Crystal record: Ga12P6BiSb4As (Cm)

Ga12P6BiSb4As was modelled from In2PSb (R3m; itself made from InP by substitution) by replacing 33.3% of the Sb by As in an ordered pattern, then replacing 50% of the As by Bi in an ordered pattern, then replacing In by Ga.

Method
VASP relaxed the cell in PBEsol, with PBE PAW potentials (P, Ga_d, As, Sb, Bi_d), a 450 eV cutoff, Gaussian smearing of 0.1 eV. A copy was also relaxed with the machine-learned potential MACE-MPA-0.

Computing times, on virtual CPUs of a shared server
Method | k-points | One run
PBEsol (VASP) | 5×4×4 | 4.7 min on 12 CPUs
MACE-MPA-0 | n/a | under 1 s on 1 CPU
One run is the wall time to compute the 24-atom cell from scratch, at fixed geometry with those k-points, plus any analysis of its bands, orbitals and charges, which differs between methods.

The formation energy's elemental references include orthorhombic P.

Structure
data_Ga12P6BiSb4As
_symmetry_space_group_name_H-M 'Cm'
_symmetry_Int_Tables_number 8
_cell_length_a 13.552
_cell_length_b 12.199
_cell_length_c 7.042
_cell_angle_alpha 90
_cell_angle_beta 100
_cell_angle_gamma 90
loop_
_atom_site_label
_atom_site_fract_x
_atom_site_fract_y
_atom_site_fract_z
P1 0.1823 0 0.0637
P2 0.6921 0 0.5628
P3 0.1835 0.1654 0.5587
P4 0.1915 0.3332 0.0658
Ga1 0.0054 0 0.0204
Ga2 0.5166 0 0.496
Ga3 0.0069 0.1579 0.4966
Ga4 0.016 0.3307 0.0059
Ga5 0.2327 0 0.745
Ga6 0.7491 0 0.2503
Ga7 0.2395 0.1647 0.2463
Ga8 0.239 0.3311 0.7465
Bi1 0.4352 0 0.8095
As1 0.9365 0 0.3138
Sb1 0.437 0.169 0.3117
Sb2 0.4366 0.335 0.8127

Properties
Property | Method and value
Formation energy (eV/atom) | PBEsol gives −0.183, MACE-MPA-0 gives −0.223
Volume per atom (Å³) | PBEsol gives 23.89, MACE-MPA-0 gives 24.95
Bulk modulus (GPa) | MACE-MPA-0 gives 55

It has no band gap in PBEsol.

Stability
At 0 K, MACE-MPA-0 finds no imaginary vibration in a supercell of 48 atoms.